Relaxed structures: InGa2Al3N6

In InGa2Al3N6, every In atom was replaced by Sc or Y. Each began in the structure of InGa2Al3N6, and the atoms and the lattice relaxed within its symmetry.

ScGa2Al3N6 (Cm), relaxed in PBEsol (VASP):
{"group": "Cm", "cell": {"a": 11.657, "b": 3.195, "c": 7.541, "beta": 103.97}, "sites": [["Al", "2a", 0.1107, 0, 0.2141], ["Al", "2a", 0.2184, 0.5, 0.9421], ["Al", "2a", 0.4445, 0, 0.8883], ["Ga", "2a", 0.0594, 0, 0.6163], ["Ga", "2a", 0.2778, 0.5, 0.5622], ["N", "2a", 0.0218, 0.5, 0.143], ["N", "2a", 0.072, 0.5, 0.7667], ["N", "2a", 0.1819, 0, 0.4747], ["N", "2a", 0.2288, 0, 0.0804], ["N", "2a", 0.3497, 0.5, 0.8264], ["N", "2a", 0.4084, 0.5, 0.4467], ["Sc", "2a", 0.3864, 0, 0.2791]]}

YGa2Al3N6 (Cm), relaxed in PBEsol (VASP):
{"group": "Cm", "cell": {"a": 11.855, "b": 3.236, "c": 7.653, "beta": 104.06}, "sites": [["Al", "2a", 0.1122, 0, 0.2073], ["Al", "2a", 0.2166, 0.5, 0.9388], ["Al", "2a", 0.4459, 0, 0.8851], ["Ga", "2a", 0.0604, 0, 0.6196], ["Ga", "2a", 0.2753, 0.5, 0.5675], ["N", "2a", 0.0273, 0.5, 0.1357], ["N", "2a", 0.073, 0.5, 0.7649], ["N", "2a", 0.1801, 0, 0.4725], ["N", "2a", 0.2241, 0, 0.0706], ["N", "2a", 0.3499, 0.5, 0.8299], ["N", "2a", 0.4079, 0.5, 0.4669], ["Y", "2a", 0.3874, 0, 0.2814]]}
